Relaxed structures: CaS

Biaxial strain was applied to CaS in the (001) plane. Positive strain is tensile. The atoms and the rest of the lattice relaxed, so that the only stress is the imposed one.

CaS (Fm-3m), -1.5% biaxial strain in the (001) plane, relaxed in PBEsol (Quantum ESPRESSO):
{"group": "I4/mmm", "cell": {"a": 3.922, "c": 5.66}, "sites": [["Ca", "2a", 0, 0, 0], ["S", "2b", 0, 0, 0.5]]}

CaS (Fm-3m), -1.5% biaxial strain in the (001) plane, relaxed in LDA (ABINIT):
{"group": "I4/mmm", "cell": {"a": 3.874, "c": 5.588}, "sites": [["Ca", "2a", 0, 0, 0], ["S", "2b", 0, 0, 0.5]]}

CaS (Fm-3m), -1.5% biaxial strain in the (001) plane, relaxed in PBE (CP2K):
{"group": "I4/mmm", "cell": {"a": 3.988, "c": 5.757}, "sites": [["Ca", "2a", 0, 0, 0], ["S", "2b", 0, 0, 0.5]]}

CaS (Fm-3m), -0.75% biaxial strain in the (001) plane, relaxed in PBEsol (Quantum ESPRESSO):
{"group": "I4/mmm", "cell": {"a": 3.952, "c": 5.646}, "sites": [["Ca", "2a", 0, 0, 0], ["S", "2b", 0, 0, 0.5]]}

CaS (Fm-3m), -0.75% biaxial strain in the (001) plane, relaxed in LDA (ABINIT):
{"group": "I4/mmm", "cell": {"a": 3.904, "c": 5.575}, "sites": [["Ca", "2a", 0, 0, 0], ["S", "2b", 0, 0, 0.5]]}

CaS (Fm-3m), -0.75% biaxial strain in the (001) plane, relaxed in PBE (CP2K):
{"group": "I4/mmm", "cell": {"a": 4.018, "c": 5.74}, "sites": [["Ca", "2a", 0, 0, 0], ["S", "2b", 0, 0, 0.5]]}

CaS (Fm-3m), +0.75% biaxial strain in the (001) plane, relaxed in PBEsol (Quantum ESPRESSO):
{"group": "I4/mmm", "cell": {"a": 4.012, "c": 5.618}, "sites": [["Ca", "2a", 0, 0, 0], ["S", "2b", 0, 0, 0.5]]}

CaS (Fm-3m), +0.75% biaxial strain in the (001) plane, relaxed in LDA (ABINIT):
{"group": "I4/mmm", "cell": {"a": 3.963, "c": 5.549}, "sites": [["Ca", "2a", 0, 0, 0], ["S", "2b", 0, 0, 0.5]]}

CaS (Fm-3m), +0.75% biaxial strain in the (001) plane, relaxed in PBE (CP2K):
{"group": "I4/mmm", "cell": {"a": 4.079, "c": 5.709}, "sites": [["Ca", "2a", 0, 0, 0], ["S", "2b", 0, 0, 0.5]]}

CaS (Fm-3m), +1.5% biaxial strain in the (001) plane, relaxed in PBEsol (Quantum ESPRESSO):
{"group": "I4/mmm", "cell": {"a": 4.042, "c": 5.604}, "sites": [["Ca", "2a", 0, 0, 0], ["S", "2b", 0, 0, 0.5]]}

CaS (Fm-3m), +1.5% biaxial strain in the (001) plane, relaxed in LDA (ABINIT):
{"group": "I4/mmm", "cell": {"a": 3.992, "c": 5.537}, "sites": [["Ca", "2a", 0, 0, 0], ["S", "2b", 0, 0, 0.5]]}

CaS (Fm-3m), +1.5% biaxial strain in the (001) plane, relaxed in PBE (CP2K):
{"group": "I4/mmm", "cell": {"a": 4.109, "c": 5.694}, "sites": [["Ca", "2a", 0, 0, 0], ["S", "2b", 0, 0, 0.5]]}

CaS (Fm-3m), +1.5% biaxial strain in the (001) plane, other dimensions held, relaxed in PBEsol (Quantum ESPRESSO):
{"group": "I4/mmm", "cell": {"a": 4.042, "c": 5.632}, "sites": [["Ca", "2a", 0, 0, 0], ["S", "2b", 0, 0, 0.5]]}

CaS (Fm-3m), +1.5% biaxial strain in the (001) plane, other dimensions held, relaxed in LDA (ABINIT):
{"group": "I4/mmm", "cell": {"a": 3.992, "c": 5.562}, "sites": [["Ca", "2a", 0, 0, 0], ["S", "2b", 0, 0, 0.5]]}

CaS (Fm-3m), +1.5% biaxial strain in the (001) plane, other dimensions held, relaxed in PBE (CP2K):
{"group": "I4/mmm", "cell": {"a": 4.109, "c": 5.725}, "sites": [["Ca", "2a", 0, 0, 0], ["S", "2b", 0, 0, 0.5]]}
